Crystal record: Zn2PbBi (Pm)

The starting structure is that of Pd2PbBi (Cm), with Pd replaced by Zn.

Structure relaxed by PBE in the program Quantum ESPRESSO.

Computing times, on virtual CPUs of a shared server
Method | k-points | One run
PBE (Quantum ESPRESSO) | 10×9×7 | 95 s on 8 CPUs
LAK (VASP) | 10×9×7 | not given
One run is the wall time to compute the 4-atom cell from scratch, at fixed geometry with those k-points, plus any analysis of its bands, orbitals and charges, which differs between methods.

The density of states is a broadened average over interpolated bands, and can be 20% or more from the value at the Fermi level itself. The Fermi velocity is from interpolated bands, which at times puts it 10 to 20% too low. The k-mesh alone can make changes of about 3% in the density of states, so its trend here is hardly resolved.

{"space_group": "Pm (No. 6)", "abc_angstrom": [4.329, 4.237, 5.721], "angles": [90, 111.28, 90], "sites": [["Zn", "1a", 0.9876, 0, 0.4488], ["Zn", "1b", 0.8472, 0.5, 0.1467], ["Pb", "1a", 0.2773, 0, 0.0082], ["Bi", "1b", 0.5569, 0.5, 0.5783]]}

Formation energy (eV/atom): PBE gives 0.090
Volume per atom (Å³): PBE gives 24.44
Density of states at E_F (states/eV per atom): PBE gives 0.41
Mean Fermi velocity (10⁵ m/s): PBE gives 9.4

It has no band gap in PBE.

At 0 K, local-orbital PBEsol in the program SIESTA finds no imaginary vibration at the zone centre. The machine-learned potential PET-OMat-S relaxes the crystal into a higher symmetry, or very nearly so. In PBE it is unstable against its elements.